Computed properties of VMn2 (P63/mmc)

VMn2 was built from TiMn2 (P63/mmc) by replacing Ti by V.

VASP relaxed the cell in PBEsol, with PBE PAW potentials (V_sv, Mn_pv), a 500 eV cutoff, Gaussian smearing of 0.1 eV. A copy was also relaxed with the machine-learned potential SevenNet-l3i5.

Computing times, on virtual CPUs of a shared Intel Xeon server
Method | k-points | One run
PBEsol (VASP) | 9×9×5 | 75 s on 4 CPUs
TPSS (VASP) | 9×9×5 | 4.9 min on 2 CPUs
SevenNet-l3i5 | n/a | 1 s on 1 CPU
One run is the wall time to compute the 12-atom cell from scratch, at fixed geometry with those k-points, plus any analysis of its bands, orbitals and charges, which differs between methods.

The properties listed below are for a state with no moment on Mn. The formation energy's elemental references include antiferromagnetic fcc Mn. The density of states is a broadened average over interpolated bands, and can be 20% or more from the value at the Fermi level itself. A review of the runs doubts the density of states, as the average over energy may be far from the value at the Fermi level itself, and can even change the other way.

Hexagonal, P63/mmc (No. 194), with a = 4.595 Å, c = 7.476 Å
V 4f (1/3, 2/3, 0.063)
Mn 6h (0.3463, 0.1732, 1/4), 2a (0, 0, 0)

At 0 K, SevenNet-l3i5 finds no imaginary vibration in a supercell of 48 atoms.

Property | PBEsol | SevenNet-l3i5
Formation energy (eV/atom) | −0.155 | −0.186
Volume per atom (Å³) | 11.39 | 11.61
Bulk modulus (GPa) | n/a | 243
Density of states within 0.4 eV of E_F (states/eV per atom) | 1.48 | n/a

It has no band gap in PBEsol, and the states at the Fermi level are mainly Mn d and V d.